Relaxed structures: CaCuBi

In CaCuBi, every Cu atom was replaced by Li, Ag or Au. Each began in the structure of CaCuBi, and the atoms and the lattice relaxed within its symmetry.

CaCuBi (P4/nmm), relaxed in WC (GPAW):
{"group": "P4/nmm", "origin": 2, "cell": {"a": 4.533, "c": 6.927}, "sites": [["Bi", "2c", 0.25, 0.25, 0.2338], ["Ca", "2c", 0.25, 0.25, 0.7062], ["Cu", "2a", 0.25, 0.75, 0]]}

CaCuBi (P4/nmm), relaxed in OFR2 (VASP):
{"group": "P4/nmm", "origin": 2, "cell": {"a": 4.531, "c": 6.923}, "sites": [["Bi", "2c", 0.25, 0.25, 0.2328], ["Ca", "2c", 0.25, 0.25, 0.7046], ["Cu", "2a", 0.25, 0.75, 0]]}

CaLiBi (P4/nmm), relaxed in r2SCAN (our DFT code):
{"group": "P4/nmm", "origin": 2, "cell": {"a": 4.607, "c": 7.494}, "sites": [["Bi", "2c", 0.25, 0.25, 0.2372], ["Ca", "2c", 0.25, 0.25, 0.6708], ["Li", "2a", 0.25, 0.75, 0]]}

CaLiBi (P4/nmm), relaxed in PBEsol (our DFT code):
{"group": "P4/nmm", "origin": 2, "cell": {"a": 4.563, "c": 7.429}, "sites": [["Bi", "2c", 0.25, 0.25, 0.2375], ["Ca", "2c", 0.25, 0.25, 0.6713], ["Li", "2a", 0.25, 0.75, 0]]}

CaLiBi (P4/nmm), relaxed in WC (GPAW):
{"group": "P4/nmm", "origin": 2, "cell": {"a": 4.569, "c": 7.49}, "sites": [["Bi", "2c", 0.25, 0.25, 0.2387], ["Ca", "2c", 0.25, 0.25, 0.6695], ["Li", "2a", 0.25, 0.75, 0]]}

CaLiBi (P4/nmm), relaxed in OFR2 (VASP):
{"group": "P4/nmm", "origin": 2, "cell": {"a": 4.559, "c": 7.409}, "sites": [["Bi", "2c", 0.25, 0.25, 0.237], ["Ca", "2c", 0.25, 0.25, 0.6708], ["Li", "2a", 0.25, 0.75, 0]]}

CaAgBi (P4/nmm), relaxed in PBEsol (our DFT code):
{"group": "P4/nmm", "origin": 2, "cell": {"a": 4.604, "c": 7.344}, "sites": [["Ag", "2a", 0.25, 0.75, 0], ["Bi", "2c", 0.25, 0.25, 0.2554], ["Ca", "2c", 0.25, 0.25, 0.6975]]}

CaAgBi (P4/nmm), relaxed in WC (GPAW):
{"group": "P4/nmm", "origin": 2, "cell": {"a": 4.614, "c": 7.353}, "sites": [["Ag", "2a", 0.25, 0.75, 0], ["Bi", "2c", 0.25, 0.25, 0.2551], ["Ca", "2c", 0.25, 0.25, 0.6969]]}

CaAuBi (P4/nmm), relaxed in PBEsol (our DFT code):
{"group": "P4/nmm", "origin": 2, "cell": {"a": 4.764, "c": 6.98}, "sites": [["Au", "2a", 0.25, 0.75, 0], ["Bi", "2c", 0.25, 0.25, 0.2553], ["Ca", "2c", 0.25, 0.25, 0.7238]]}

CaAuBi (P4/nmm), relaxed in WC (GPAW):
{"group": "P4/nmm", "origin": 2, "cell": {"a": 4.775, "c": 6.99}, "sites": [["Au", "2a", 0.25, 0.75, 0], ["Bi", "2c", 0.25, 0.25, 0.2555], ["Ca", "2c", 0.25, 0.25, 0.7228]]}

CaAuBi (P4/nmm), relaxed in OFR2 (VASP):
{"group": "P4/nmm", "origin": 2, "cell": {"a": 4.763, "c": 6.98}, "sites": [["Au", "2a", 0.25, 0.75, 0], ["Bi", "2c", 0.25, 0.25, 0.2555], ["Ca", "2c", 0.25, 0.25, 0.7217]]}
